Relaxed structures: Sr2VN3

Films of Sr2VN3 with (001) faces were cut to different thicknesses. Each has the bulk's composition, and bare surfaces. The in-plane lattice was held at the bulk's, and all atoms relaxed.

Sr2VN3 (C2/c), relaxed in HSE06:
{"group": "C2/c", "cell": {"a": 5.696, "b": 10.966, "c": 12.263, "beta": 90.56}, "sites": [["N", "4e", 0, 0.0252, 0.25], ["N", "4e", 0, 0.4534, 0.75], ["N", "8f", 0.2291, 0.3403, 0.3668], ["N", "8f", 0.2417, 0.089, 0.0476], ["Sr", "8f", 0.2464, 0.1108, 0.4225], ["Sr", "8f", 0.2482, 0.1962, 0.8543], ["V", "8f", 0.2461, 0.4973, 0.336]]}

Sr2VN3 (C2/c), relaxed in r2SCAN+rVV10:
{"group": "C2/c", "cell": {"a": 5.676, "b": 10.934, "c": 12.26, "beta": 90.96}, "sites": [["N", "4e", 0, 0.0226, 0.25], ["N", "4e", 0, 0.4427, 0.75], ["N", "8f", 0.2187, 0.3403, 0.3664], ["N", "8f", 0.2373, 0.0897, 0.046], ["Sr", "8f", 0.2441, 0.198, 0.8532], ["Sr", "8f", 0.2449, 0.1111, 0.4232], ["V", "8f", 0.2435, 0.4987, 0.3359]]}

The (001) surface of Sr2VN3 (C2/c), 6.1 Å film, relaxed in HSE06:
12
Lattice="5.6969 0 0 -2.8485 5.4794 0 0 0 17.9888" pbc="T T F"
N 1.646 4.491 6.624
Sr -1.533 4.125 6.925
N 3.948 1.796 7.628
V 4.241 0.041 7.943
Sr 1.394 2.253 7.855
N 0.056 4.694 8.994
N -2.792 5.4 8.994
V 1.569 0.041 10.046
Sr 4.416 2.253 10.134
N 1.861 1.796 10.361
Sr 1.646 4.125 11.063
N -1.533 4.491 11.365

The (001) surface of Sr2VN3 (C2/c), 6.1 Å film, relaxed in PBEsol:
12
Lattice="5.6587 0 0 -2.8294 5.4483 0 0 0 17.9888" pbc="T T F"
N 1.651 4.452 6.616
Sr -1.529 4.11 6.926
N 3.898 1.803 7.637
V 4.202 0.039 7.95
Sr 1.376 2.253 7.864
N 0.056 4.618 8.994
N -2.773 5.373 8.994
V 1.569 0.039 10.039
Sr 4.394 2.253 10.125
N 1.873 1.803 10.352
Sr 1.64 4.11 11.062
N -1.54 4.452 11.373

The (001) surface of Sr2VN3 (C2/c), 6.1 Å film, relaxed in r2SCAN:
12
Lattice="5.7039 0 0 -2.852 5.4921 0 0 0 17.9888" pbc="T T F"
N 1.647 4.49 6.609
Sr -1.532 4.138 6.905
N 3.95 1.809 7.626
V 4.244 0.041 7.94
Sr 1.391 2.262 7.85
N 0.056 4.695 8.994
N -2.796 5.414 8.994
V 1.573 0.041 10.048
Sr 4.426 2.262 10.139
N 1.866 1.809 10.363
Sr 1.644 4.138 11.083
N -1.534 4.49 11.38

The (001) surface of Sr2VN3 (C2/c), 6.1 Å film, relaxed in r2SCAN+rVV10:
12
Lattice="5.6768 0 0 -2.8384 5.4661 0 0 0 17.9888" pbc="T T F"
N 1.632 4.468 6.603
Sr -1.519 4.124 6.898
N 3.93 1.805 7.628
V 4.221 0.039 7.94
Sr 1.377 2.253 7.856
N 0.056 4.659 8.994
N -2.782 5.381 8.994
V 1.568 0.039 10.049
Sr 4.412 2.253 10.133
N 1.859 1.805 10.361
Sr 1.632 4.124 11.091
N -1.52 4.468 11.386

The (001) surface of Sr2VN3 (C2/c), 12.2 Å film, relaxed in HSE06:
24
Lattice="5.6969 0 0 -2.8485 5.4794 0 0 0 24.085" pbc="T T F"
N 1.623 4.537 6.581
Sr -1.535 4.159 6.899
N 3.961 1.843 7.632
V 4.244 0.093 7.903
Sr 1.388 2.334 7.899
N 0.055 4.779 8.949
N -2.78 5.378 8.951
V 1.556 0.022 9.995
Sr 4.385 2.165 10.267
N 1.765 1.738 10.421
Sr 1.571 4.291 11.115
N -1.436 4.516 11.422
N 4.51 0.963 12.663
Sr 1.502 1.189 12.97
N 1.309 3.742 13.664
Sr -1.312 3.314 13.818
V 1.517 5.458 14.09
N 0.157 0.102 15.134
N 3.018 0.701 15.136
Sr 1.686 3.145 16.186
V -1.171 5.386 16.182
N -0.887 3.636 16.453
Sr 4.608 1.32 17.186
N 1.451 0.942 17.504

The (001) surface of Sr2VN3 (C2/c), 12.2 Å film, relaxed in PBEsol:
24
Lattice="5.6587 0 0 -2.8294 5.4483 0 0 0 24.085" pbc="T T F"
N 1.628 4.491 6.591
Sr -1.541 4.134 6.916
N 3.889 1.842 7.66
V 4.197 0.083 7.926
Sr 1.362 2.325 7.924
N 0.052 4.686 8.964
N -2.77 5.355 8.968
V 1.553 0.016 10.008
Sr 4.362 2.169 10.271
N 1.777 1.743 10.437
Sr 1.564 4.267 11.119
N -1.44 4.484 11.452
N 4.493 0.964 12.633
Sr 1.489 1.182 12.966
N 1.275 3.706 13.648
Sr -1.309 3.28 13.814
V 1.5 5.433 14.077
N 0.164 0.093 15.117
N 3.001 0.762 15.121
Sr 1.691 3.123 16.161
V -1.144 5.365 16.158
N -0.836 3.606 16.425
Sr 4.594 1.314 17.169
N 1.425 0.957 17.494

The (001) surface of Sr2VN3 (C2/c), 12.2 Å film, relaxed in r2SCAN:
24
Lattice="5.7039 0 0 -2.852 5.4921 0 0 0 24.085" pbc="T T F"
N 1.621 4.531 6.557
Sr -1.537 4.166 6.869
N 3.957 1.851 7.623
V 4.243 0.087 7.891
Sr 1.382 2.338 7.884
N 0.053 4.771 8.94
N -2.789 5.387 8.943
V 1.558 0.019 9.99
Sr 4.394 2.175 10.261
N 1.768 1.75 10.416
Sr 1.571 4.3 11.112
N -1.438 4.521 11.432
N 4.516 0.972 12.653
Sr 1.506 1.192 12.973
N 1.309 3.742 13.669
Sr -1.317 3.317 13.824
V 1.519 5.473 14.095
N 0.162 0.106 15.142
N 3.024 0.721 15.145
Sr 1.695 3.154 16.201
V -1.166 5.405 16.194
N -0.88 3.641 16.462
Sr 4.615 1.326 17.216
N 1.456 0.961 17.528

The (001) surface of Sr2VN3 (C2/c), 12.2 Å film, relaxed in r2SCAN+rVV10:
24
Lattice="5.6768 0 0 -2.8384 5.4661 0 0 0 24.085" pbc="T T F"
N 1.602 4.509 6.558
Sr -1.531 4.15 6.868
N 3.929 1.846 7.633
V 4.215 0.084 7.897
Sr 1.363 2.329 7.897
N 0.051 4.729 8.947
N -2.779 5.356 8.948
V 1.551 0.015 9.996
Sr 4.38 2.168 10.262
N 1.761 1.744 10.421
Sr 1.56 4.278 11.115
N -1.432 4.496 11.44
N 4.495 0.97 12.645
Sr 1.503 1.188 12.97
N 1.301 3.722 13.664
Sr -1.317 3.298 13.823
V 1.512 5.452 14.089
N 0.165 0.11 15.137
N 3.012 0.737 15.138
Sr 1.7 3.138 16.188
V -1.153 5.382 16.188
N -0.866 3.62 16.452
Sr 4.593 1.316 17.217
N 1.461 0.958 17.527

The (001) surface of Sr2VN3 (C2/c), 18.3 Å film, relaxed in HSE06:
36
Lattice="5.6969 0 0 -2.8485 5.4794 0 0 0 30.1812" pbc="T T F"
N 1.629 4.513 6.568
Sr -1.527 4.138 6.887
N 3.977 1.821 7.614
V 4.251 0.071 7.888
Sr 1.396 2.307 7.875
N 0.055 4.769 8.932
N 2.917 5.346 8.945
V 1.559 0.005 9.986
Sr 4.39 2.151 10.25
N 1.759 1.724 10.396
Sr 1.577 4.272 11.084
N -1.419 4.502 11.418
N 4.483 0.961 12.622
Sr 1.53 1.197 12.96
N 1.382 3.723 13.652
Sr -1.299 3.309 13.818
V 1.541 5.438 14.043
N 0.169 0.191 15.091
N 3.017 0.573 15.091
V -1.204 5.438 16.138
Sr 1.637 3.309 16.363
N -1.045 3.723 16.53
Sr 4.504 1.197 17.221
N 1.552 0.961 17.56
N 1.756 4.502 18.763
Sr -1.239 4.272 19.097
N 4.276 1.724 19.785
Sr 1.645 2.151 19.931
V 4.476 0.005 20.196
N 0.283 4.769 21.25
N -2.579 5.346 21.236
V 1.784 0.071 22.293
Sr -1.059 2.307 22.306
N 2.057 1.821 22.567
Sr 1.865 4.138 23.295
N -1.291 4.513 23.613

The (001) surface of Sr2VN3 (C2/c), 18.3 Å film, relaxed in PBEsol:
36
Lattice="5.6587 0 0 -2.8294 5.4483 0 0 0 30.1812" pbc="T T F"
N 1.622 4.469 6.593
Sr -1.546 4.114 6.919
N 3.889 1.821 7.657
V 4.191 0.062 7.928
Sr 1.358 2.3 7.918
N 0.04 4.675 8.965
N 2.879 5.327 8.977
V 1.544 0 10.014
Sr 4.355 2.157 10.269
N 1.763 1.73 10.429
Sr 1.558 4.25 11.108
N -1.438 4.471 11.465
N 4.466 0.965 12.607
Sr 1.498 1.193 12.97
N 1.311 3.694 13.655
Sr -1.309 3.274 13.833
V 1.511 5.419 14.048
N 0.168 0.165 15.091
N 2.997 0.672 15.091
V -1.175 5.419 16.133
Sr 1.645 3.274 16.348
N -0.975 3.694 16.527
Sr 4.496 1.193 17.211
N 1.528 0.965 17.574
N 1.774 4.471 18.717
Sr -1.223 4.25 19.073
N 4.231 1.73 19.752
Sr 1.639 2.157 19.912
V 4.45 0 20.167
N 0.295 4.675 21.217
N -2.543 5.327 21.205
V 1.803 0.062 22.253
Sr -1.023 2.3 22.263
N 2.105 1.821 22.524
Sr 1.881 4.114 23.262
N -1.286 4.469 23.588

The (001) surface of Sr2VN3 (C2/c), 18.3 Å film, relaxed in r2SCAN:
36
Lattice="5.7039 0 0 -2.852 5.4921 0 0 0 30.1812" pbc="T T F"
N 1.619 4.508 6.536
Sr -1.539 4.146 6.848
N 3.963 1.83 7.596
V 4.241 0.066 7.869
Sr 1.381 2.312 7.853
N 0.045 4.761 8.914
N 2.907 5.358 8.929
V 1.553 0.003 9.972
Sr 4.391 2.164 10.234
N 1.757 1.737 10.383
Sr 1.568 4.283 11.076
N -1.43 4.508 11.42
N 4.488 0.97 12.603
Sr 1.525 1.203 12.952
N 1.365 3.728 13.65
Sr -1.312 3.309 13.818
V 1.536 5.458 14.041
N 0.169 0.19 15.091
N 3.021 0.615 15.091
V -1.198 5.458 16.14
Sr 1.65 3.309 16.363
N -1.027 3.728 16.531
Sr 4.517 1.203 17.23
N 1.554 0.97 17.579
N 1.768 4.508 18.761
Sr -1.23 4.283 19.105
N 4.285 1.737 19.798
Sr 1.651 2.164 19.947
V 4.489 0.003 20.209
N 0.293 4.761 21.267
N -2.569 5.358 21.253
V 1.801 0.066 22.312
Sr -1.043 2.312 22.328
N 2.079 1.83 22.585
Sr 1.877 4.146 23.333
N -1.282 4.508 23.645

The (001) surface of Sr2VN3 (C2/c), 18.3 Å film, relaxed in r2SCAN+rVV10:
36
Lattice="5.6768 0 0 -2.8384 5.4661 0 0 0 30.1812" pbc="T T F"
N 1.6 4.485 6.544
Sr -1.531 4.13 6.854
N 3.934 1.825 7.614
V 4.214 0.063 7.882
Sr 1.363 2.303 7.874
N 0.044 4.717 8.931
N 2.892 5.327 8.939
V -1.293 5.464 9.985
Sr 4.376 2.157 10.243
N 1.75 1.731 10.396
Sr 1.558 4.261 11.087
N -1.427 4.483 11.436
N 4.468 0.967 12.601
Sr 1.513 1.199 12.955
N 1.344 3.711 13.656
Sr -1.318 3.288 13.827
V 1.522 5.439 14.043
N 0.168 0.192 15.091
N 3.007 0.652 15.091
V -1.186 5.439 16.138
Sr 1.654 3.288 16.354
N -1.008 3.711 16.525
Sr 4.5 1.199 17.226
N 1.545 0.967 17.58
N 1.764 4.483 18.746
Sr -1.221 4.261 19.094
N 4.263 1.731 19.785
Sr 1.637 2.157 19.939
V 1.629 5.464 20.196
N -2.555 5.327 21.242
N 0.293 4.717 21.251
V 1.799 0.063 22.299
Sr -1.027 2.303 22.307
N 2.079 1.825 22.567
Sr 1.867 4.13 23.327
N -1.264 4.485 23.637
